Relaxed structures: MnSn4

In MnSn4, every Mn atom was replaced by Fe, Ni or Re. Each began in the structure of MnSn4, and the atoms and the lattice relaxed within its symmetry.

MnSn4 (Fmmm), spin-polarized, relaxed in optPBE-vdW (VASP):
{"group": "Fmmm", "cell": {"a": 6.387, "b": 6.452, "c": 12.48}, "sites": [["Mn", "4a", 0, 0, 0], ["Sn", "16j", 0.25, 0.25, 0.1292]]}

MnSn4 (Fmmm), spin-polarized, relaxed in HSE06 (our DFT code):
{"group": "Fmmm", "cell": {"a": 6.359, "b": 6.474, "c": 12.717}, "sites": [["Mn", "4a", 0, 0, 0], ["Sn", "16j", 0.25, 0.25, 0.1349]]}

MnSn4 (Fmmm), spin-polarized, relaxed in HSE12s (our DFT code):
{"group": "Fmmm", "cell": {"a": 6.306, "b": 6.412, "c": 13.257}, "sites": [["Mn", "4a", 0, 0, 0], ["Sn", "16j", 0.25, 0.25, 0.14]]}

FeSn4 (started in I4/mmm), relaxed in optPBE-vdW (VASP):
{"group": "Fmmm", "cell": {"a": 6.27, "b": 6.28, "c": 12.203}, "sites": [["Fe", "4a", 0, 0, 0], ["Sn", "16j", 0.25, 0.25, 0.127]]}

FeSn4 (started in I4/mmm), relaxed in r2SCAN (our DFT code):
{"group": "Fmmm", "cell": {"a": 6.178, "b": 6.179, "c": 11.977}, "sites": [["Fe", "4a", 0, 0, 0], ["Sn", "16j", 0.25, 0.25, 0.1273]]}

NiSn4 (Fmmm), relaxed in PBEsol (our DFT code):
{"group": "Fmmm", "cell": {"a": 6.135, "b": 6.209, "c": 12.193}, "sites": [["Ni", "4a", 0, 0, 0], ["Sn", "16j", 0.25, 0.25, 0.1282]]}

NiSn4 (Fmmm), relaxed in optPBE-vdW (VASP):
{"group": "Fmmm", "cell": {"a": 6.275, "b": 6.351, "c": 12.516}, "sites": [["Ni", "4a", 0, 0, 0], ["Sn", "16j", 0.25, 0.25, 0.1278]]}

NiSn4 (Fmmm), relaxed in HSE06 (our DFT code):
{"group": "Fmmm", "cell": {"a": 6.158, "b": 6.24, "c": 12.216}, "sites": [["Ni", "4a", 0, 0, 0], ["Sn", "16j", 0.25, 0.25, 0.1285]]}

NiSn4 (Fmmm), relaxed in HSE12s (our DFT code):
{"group": "Fmmm", "cell": {"a": 6.148, "b": 6.233, "c": 12.199}, "sites": [["Ni", "4a", 0, 0, 0], ["Sn", "16j", 0.25, 0.25, 0.1284]]}

ReSn4 (Fmmm), held on the lattice of MnSn4, relaxed in PBEsol (our DFT code):
{"group": "Fmmm", "cell": {"a": 6.235, "b": 6.264, "c": 12.165}, "sites": [["Re", "4a", 0, 0, 0], ["Sn", "16j", 0.25, 0.25, 0.131]]}

ReSn4 (Fmmm), held on the lattice of MnSn4, relaxed in optPBE-vdW (VASP):
{"group": "Fmmm", "cell": {"a": 6.387, "b": 6.452, "c": 12.48}, "sites": [["Re", "4a", 0, 0, 0], ["Sn", "16j", 0.25, 0.25, 0.1299]]}

ReSn4 (Fmmm), held on the lattice of MnSn4, relaxed in r2SCAN (our DFT code):
{"group": "Fmmm", "cell": {"a": 6.331, "b": 6.462, "c": 12.393}, "sites": [["Re", "4a", 0, 0, 0], ["Sn", "16j", 0.25, 0.25, 0.1293]]}

ReSn4 (Fmmm), held on the lattice of MnSn4, relaxed in HSE06 (our DFT code):
{"group": "Fmmm", "cell": {"a": 6.358, "b": 6.474, "c": 12.718}, "sites": [["Re", "4a", 0, 0, 0], ["Sn", "16j", 0.25, 0.25, 0.1277]]}

ReSn4 (Fmmm), held on the lattice of MnSn4, relaxed in HSE12s (our DFT code):
{"group": "Fmmm", "cell": {"a": 6.307, "b": 6.412, "c": 13.259}, "sites": [["Re", "4a", 0, 0, 0], ["Sn", "16j", 0.25, 0.25, 0.1255]]}
